Relaxed structures: K2Sb2STe2Se

In K2Sb2STe2Se, a fraction x of the K atoms was replaced by Cs. Every composition used one cell of 8 atoms with 2 of these sites, and the atoms and the lattice relaxed.

K2Sb2STe2Se (P1), relaxed in AM05 (VASP):
8
Lattice="6.584 -0.0755 0.1969 -0.7268 6.746 -0.0399 -2.1072 -2.6764 6.5592" pbc="T T T"
K 0.02 0.018 0.041
S 3.331 0.369 0.403
Te 3.863 3.169 3.049
Sb 3.571 0.388 3.311
Te 0.812 -0.109 3.505
K 0.547 3.277 3.936
Se 3.787 0.565 6.089
Sb 1.285 0.082 6.606

CsKSb2STe2Se (P1), relaxed in PBEsol (our DFT code):
8
Lattice="6.6317 -0.1785 0.5687 -0.8356 6.7537 -0.1334 -1.7144 -2.6923 6.6203" pbc="T T T"
S 3.202 0.38 0.589
Cs 5.678 6.448 0.634
Te 4.161 3.093 3.247
Sb 3.754 0.322 3.469
Te 1.005 -0.092 3.849
K 0.773 3.311 4.086
Se 4.202 0.342 6.18
Sb 1.706 0.055 6.867

CsKSb2STe2Se (P1), relaxed in r2SCAN (our DFT code):
8
Lattice="6.8724 -0.1722 0.6253 -0.8469 6.9478 -0.2331 -1.732 -2.8655 6.675" pbc="T T T"
Sb 3.506 2.743 0.286
S 3.348 0.378 0.504
Cs 5.909 6.682 0.596
Te 4.379 3.029 3.298
Sb 3.9 0.283 3.605
Te 1.143 -0.043 3.895
K 0.893 3.454 3.914
Se 4.273 0.275 6.283

CsKSb2STe2Se (P1), relaxed in AM05 (VASP):
8
Lattice="6.9092 -0.1948 0.537 -0.8785 6.9836 -0.1432 -1.8114 -2.798 6.6258" pbc="T T T"
Sb 3.552 2.749 0.252
S 3.398 0.368 0.537
Cs 6.824 -0.235 0.699
Te 4.298 3.07 3.245
Sb 3.855 0.32 3.498
Te 1.109 -0.065 3.826
K 0.807 3.447 3.979
Se 4.22 0.383 6.221

Cs2Sb2STe2Se (P1), relaxed in HSE06 (our DFT code):
8
Lattice="7.1505 -0.4549 0.4004 -1.1812 7.3507 0.1962 -1.9237 -2.5182 6.6699" pbc="T T T"
Cs -0.019 0.164 0.088
S 3.598 0.375 0.636
Te 4.107 3.206 3.202
Sb 3.869 0.45 3.547
Te 1.182 -0.147 3.76
Cs 0.462 3.47 4.431
Se 4.155 0.753 6.308
Sb 1.713 0.212 6.922

Cs2Sb2STe2Se (P1), relaxed in AM05 (VASP):
8
Lattice="7.1647 -0.4263 0.3687 -1.153 7.3524 0.1617 -1.9679 -2.5635 6.6298" pbc="T T T"
Cs -0.034 0.174 0.067
S 3.581 0.374 0.62
Te 4.133 3.219 3.186
Sb 3.862 0.453 3.473
Te 1.162 -0.173 3.728
Cs 0.496 3.456 4.329
Se 4.142 0.737 6.265
Sb 1.688 0.185 6.837
